Relaxed structures: CdMgBr2I2

In CdMgBr2I2, every Cd atom was replaced by Zn or Pb. Each began in the structure of CdMgBr2I2, and the atoms and the lattice relaxed within its symmetry.

PbMgBr2I2 (Pmm2), held on the lattice of CdMgBr2I2, relaxed in PBE+D3(BJ) (Quantum ESPRESSO):
{"group": "Pmm2", "cell": {"a": 4.225, "b": 4.234, "c": 12.024}, "sites": [["Br", "1c", 0.5, 0, 0.1682], ["Br", "1c", 0.5, 0, 0.6238], ["I", "1b", 0, 0.5, 0.369], ["I", "1b", 0, 0.5, 0.8229], ["Mg", "1a", 0, 0, 0.5091], ["Pb", "1d", 0.5, 0.5, 0.007]]}
